Relaxed structures: Li6NBr3

The crystal structure of Li6NBr3 was changed from I4/m to C2/m, Cm or Fm-3m. The composition was held, and the atoms and the lattice relaxed within each structure's symmetry.

Li6NBr3 (I4/m), started as I4/m, unstable to distortion according to a learned potential, relaxed in PBE (VASP):
{"group": "I4/m", "cell": {"a": 6.354, "c": 8.919}, "sites": [["Br", "2a", 0, 0, 0], ["Br", "4d", 0, 0.5, 0.25], ["Li", "4e", 0, 0, 0.2865], ["Li", "8h", 0.1224, 0.7223, 0.5], ["N", "2b", 0, 0, 0.5]]}

Li6NBr3 (I4/m), started as I4/m, unstable to distortion according to a learned potential, relaxed in LDA (Quantum ESPRESSO):
{"group": "I4/m", "cell": {"a": 6.078, "c": 8.752}, "sites": [["Br", "2a", 0, 0, 0], ["Br", "4d", 0, 0.5, 0.25], ["Li", "4e", 0, 0, 0.2867], ["Li", "8h", 0.1259, 0.7178, 0.5], ["N", "2b", 0, 0, 0.5]]}

Li6NBr3 (C2/m), relaxed in PBE (VASP):
{"group": "C2/m", "cell": {"a": 8.357, "b": 8.058, "c": 6.786, "beta": 123.86}, "sites": [["Br", "2b", 0, 0.5, 0], ["Br", "4h", 0, 0.2332, 0.5], ["Li", "4i", 0.1455, 0, 0.8573], ["Li", "8j", 0.1465, 0.1741, 0.2239], ["N", "2a", 0, 0, 0]]}

Li6NBr3 (C2/m), relaxed in LDA (Quantum ESPRESSO):
{"group": "C2/m", "cell": {"a": 8.147, "b": 7.647, "c": 6.536, "beta": 123.55}, "sites": [["Br", "2b", 0, 0.5, 0], ["Br", "4h", 0, 0.2384, 0.5], ["Li", "4i", 0.1444, 0, 0.8534], ["Li", "8j", 0.1438, 0.1803, 0.2248], ["N", "2a", 0, 0, 0]]}

Li6NBr3 (Fm-3m), unstable to distortion according to a learned potential, relaxed in PBE (VASP):
{"group": "Fm-3m", "cell": {"a": 9.007}, "sites": [["Br", "4a", 0, 0, 0], ["Br", "8c", 0.25, 0.25, 0.25], ["Li", "24e", 0, 0, 0.2887], ["N", "4b", 0, 0, 0.5]]}

Li6NBr3 (Fm-3m), unstable to distortion according to a learned potential, relaxed in LDA (Quantum ESPRESSO):
{"group": "Fm-3m", "cell": {"a": 8.716}, "sites": [["Br", "4a", 0, 0, 0], ["Br", "8c", 0.25, 0.25, 0.25], ["Li", "24e", 0, 0, 0.2869], ["N", "4b", 0, 0, 0.5]]}
